Monoclinic Ge4SSe3 from first principles

Ge4SSe3 was built from Sn4SSe3 (Pm; itself made from SnSe by substitution) by replacing Sn by Ge, then rearranging the S and Se atoms into a pattern of space group Cm.

How was it computed?
Structure relaxed by rev-vdW-DF2 in the program VASP. Also run on that structure: the hybrid HSE06@PBE (GPAW) and GLLB-SC (GPAW).

Computing times, on virtual CPUs of a shared server
Method | k-points | One run
rev-vdW-DF2 (VASP) | 4×4×4 | not given
GLLB-SC (GPAW) | 4×4×4 | 2.7 min on 4 CPUs
HSE06@PBE (GPAW) | 2×2×2 | 5.6 min on 2 CPUs
One run is the wall time to compute the 16-atom cell from scratch, at fixed geometry with those k-points, plus any analysis of its bands, orbitals and charges, which differs between methods.

The formation energy's elemental references include the S8 molecule. A review of the runs doubts the band gap, as the k-points may have missed a band edge, or a crossing of bands.

Where are the atoms?
The crystal is monoclinic, Cm (No. 8), with a = 8.695 Å, b = 7.693 Å, c = 11.724 Å, β = 111.7°. Its sites are S 2a (0.080, 0, 0.6494), 2a (0.576, 0, 0.1508); Se 2a (0.571, 0, 0.6472), 2a (0.083, 0, 0.1453), 4b (0.432, 0.252, 0.3558), 4b (0.429, 0.251, 0.8558); Ge 4b (0.253, 0.241, 0.6224), 2a (0.139, 0, 0.8701), 2a (0.640, 0, 0.8801), 2a (0.738, 0, 0.3716), 2a (0.245, 0, 0.3780), 4b (0.376, 0.242, 0.1225).

What does the calculation predict?
Band gap (eV): rev-vdW-DF2 gives 0.96, HSE06@PBE gives 1.43, GLLB-SC gives 1.65
Formation energy (eV/atom): rev-vdW-DF2 gives −0.286
Volume per atom (Å³): rev-vdW-DF2 gives 22.77
Harmonic-mean electron mass (m_e): rev-vdW-DF2 gives 0.240, GLLB-SC gives 0.256

In rev-vdW-DF2 the gap is direct in this ordered cell; the conduction edge is mainly Ge p.